Relaxed structures: WAs2

A uniaxial stress strained WAs2 along [100]. Positive strain is tensile. The atoms and the rest of the lattice relaxed, so that the only stress is the imposed one.

WAs2 (C2/m), -1.5% uniaxial strain along [100], relaxed in PBE (VASP):
{"group": "C2/m", "cell": {"a": 9.034, "b": 3.365, "c": 7.755, "beta": 118.92}, "sites": [["As", "4i", 0.0968, 0.5, 0.8908], ["As", "4i", 0.1465, 0, 0.5332], ["W", "4i", 0.1523, 0, 0.2007]]}

WAs2 (C2/m), +1.5% uniaxial strain along [100], relaxed in PBE (VASP):
{"group": "C2/m", "cell": {"a": 9.308, "b": 3.342, "c": 7.748, "beta": 119.49}, "sites": [["As", "4i", 0.0969, 0.5, 0.8921], ["As", "4i", 0.1459, 0, 0.5331], ["W", "4i", 0.151, 0, 0.2002]]}

WAs2 (C2/m), +3% uniaxial strain along [100], relaxed in PBE (VASP):
{"group": "C2/m", "cell": {"a": 9.446, "b": 3.331, "c": 7.751, "beta": 119.79}, "sites": [["As", "4i", 0.0967, 0.5, 0.8929], ["As", "4i", 0.1461, 0, 0.5335], ["W", "4i", 0.15, 0, 0.1998]]}

WAs2 (C2/m), +3% uniaxial strain along [100], other dimensions held, relaxed in PBE (VASP):
{"group": "C2/m", "cell": {"a": 9.447, "b": 3.353, "c": 7.806, "beta": 119.93}, "sites": [["As", "4i", 0.0965, 0.5, 0.8935], ["As", "4i", 0.1464, 0, 0.5332], ["W", "4i", 0.1501, 0, 0.2002]]}
